Relaxed structures: Zr3NiAuCuAl3

One point defect at a time was put into Zr3NiAuCuAl3: Al vacancy; B interstitial. The perfect cell has 27 atoms. Its lattice was held, and the atoms relaxed.

Zr3NiAuCuAl3 (P3), relaxed in r2SCAN:
{"group": "P3", "cell": {"a": 6.637, "c": 4.001}, "sites": [["Al", "3d", 0.2422, 0.2373, 0.5], ["Au", "1b", "1/3", "2/3", 0.4998], ["Cu", "1c", "2/3", "1/3", 0.5], ["Ni", "1a", 0, 0, 0], ["Zr", "3d", 0.4103, 0.0115, 0]]}

Zr3NiAuCuAl3 (P3), relaxed in PBEsol:
{"group": "P3", "cell": {"a": 6.61, "c": 3.962}, "sites": [["Al", "3d", 0.2437, 0.2383, 0.5], ["Au", "1b", "1/3", "2/3", 0.4998], ["Cu", "1c", "2/3", "1/3", 0.4999], ["Ni", "1a", 0, 0, 0], ["Zr", "3d", 0.4101, 0.0117, 0]]}

A neutral Al vacancy in Zr3NiAuCuAl3 (P3), 27-atom cell, relaxed in r2SCAN:
26
Lattice="3.3186 5.748 -4.0011 3.3186 -5.748 -4.0011 -6.6372 0 -4.0011" pbc="T T T"
Al -0.827 -1.385 -9.995
Al 1.586 -0.026 -10.026
Al -0.776 1.399 -9.991
Zr -2.039 -3.416 -8.006
Zr 1.395 -2.294 -8.01
Zr -2.651 -0.066 -8.017
Zr 3.945 -0.07 -7.992
Ni 0.026 0.001 -8.005
Ni 6.58 0.001 -7.966
Zr 1.279 2.37 -7.991
Zr -1.926 3.508 -8.013
Au -0.005 -3.819 -5.982
Cu 3.313 -1.951 -6.002
Cu -3.254 -1.944 -6.005
Al -0.799 -1.357 -6.016
Al 1.608 -0.023 -5.974
Al -0.773 1.388 -6.026
Au -3.341 1.863 -6.024
Au 3.324 1.959 -5.996
Cu -0.025 3.824 -5.998
Zr 1.397 -2.258 -3.99
Zr -2.664 -0.051 -4
Ni -0.044 0.007 -4.032
Zr 1.273 2.342 -4.007
Al -0.816 -1.316 -1.994
Al -0.749 1.346 -1.99

A neutral Al vacancy in Zr3NiAuCuAl3 (P3), 27-atom cell, relaxed in PBEsol:
26
Lattice="3.3052 5.7248 -3.9615 3.3052 -5.7248 -3.9615 -6.6104 0 -3.9615" pbc="T T T"
Al -0.826 -1.391 -9.896
Al 1.591 -0.028 -9.92
Al -0.772 1.403 -9.891
Zr -2.027 -3.4 -7.921
Zr 1.391 -2.29 -7.934
Zr -2.645 -0.068 -7.942
Zr 3.934 -0.073 -7.912
Ni 0.023 -0.002 -7.927
Ni 6.561 0 -7.886
Zr 1.272 2.363 -7.915
Zr -1.917 3.5 -7.936
Al -0.805 -1.36 -5.957
Al -0.775 1.393 -5.971
Au -3.335 1.843 -5.967
Au 0.002 -3.805 -5.916
Cu -3.254 -1.922 -5.945
Cu 3.299 -1.942 -5.943
Al 1.608 -0.027 -5.923
Au 3.309 1.947 -5.938
Cu -0.022 3.81 -5.939
Zr -2.658 -0.05 -3.957
Ni -0.045 0.007 -3.994
Zr 1.267 2.331 -3.969
Zr 1.394 -2.24 -3.943
Al -0.814 -1.317 -1.975
Al -0.74 1.35 -1.967

A neutral B interstitial in Zr3NiAuCuAl3 (P3), 27-atom cell, relaxed in r2SCAN:
28
Lattice="3.3186 5.748 -4.0011 3.3186 -5.748 -4.0011 -6.6372 0 -4.0011" pbc="T T T"
Al 1.615 -0.04 -10.008
Al -0.756 1.394 -10.013
Al -0.818 -1.384 -9.918
Ni -3.22 -5.609 -7.998
Zr -1.996 -3.336 -7.959
Zr 1.41 -2.308 -7.992
Zr -2.691 -0.079 -7.998
Zr 3.943 -0.125 -8.008
Ni 0.005 -0.008 -8.009
Zr 1.266 2.322 -8.029
Zr -1.92 3.394 -8.017
Au 3.329 1.877 -6.064
Au 0.028 -3.837 -5.983
Cu -3.308 -1.903 -5.997
Cu 3.316 -1.93 -5.979
Al -0.811 -1.373 -5.983
Al 1.597 -0.057 -6.004
Al -0.773 1.367 -6.004
Au -3.308 1.898 -5.962
Cu -0.012 3.797 -6.027
Zr 1.428 -2.31 -3.995
Zr -2.706 -0.069 -3.997
Ni -0.008 -0.04 -3.992
Zr 1.273 2.283 -4.012
B 2.494 4.183 -4.013
Al -0.83 -1.405 -2.108
Al 1.605 -0.037 -1.99
Al -0.755 1.394 -1.989

A neutral B interstitial in Zr3NiAuCuAl3 (P3), 27-atom cell, relaxed in PBEsol:
28
Lattice="3.3052 5.7248 -3.9615 3.3052 -5.7248 -3.9615 -6.6104 0 -3.9615" pbc="T T T"
Al 1.616 -0.044 -9.907
Al -0.757 1.396 -9.915
Al -0.825 -1.383 -9.804
Zr 1.256 2.309 -7.953
Ni -3.205 -5.589 -7.918
Zr -1.99 -3.324 -7.876
Zr 1.407 -2.297 -7.91
Zr -2.681 -0.075 -7.917
Zr 3.935 -0.128 -7.929
Ni 0.004 -0.005 -7.928
Zr -1.908 3.382 -7.938
Au 3.315 1.872 -6.004
Cu -0.012 3.783 -5.968
Au 0.028 -3.822 -5.92
Cu -3.296 -1.894 -5.937
Cu 3.307 -1.922 -5.919
Al -0.814 -1.372 -5.922
Al 1.599 -0.058 -5.947
Al -0.775 1.37 -5.943
Au -3.299 1.897 -5.906
Zr 1.426 -2.299 -3.959
Zr -2.696 -0.065 -3.961
Ni -0.006 -0.038 -3.954
Zr 1.265 2.27 -3.975
B 2.489 4.157 -3.973
Al -0.839 -1.41 -2.104
Al 1.605 -0.039 -1.971
Al -0.752 1.394 -1.969
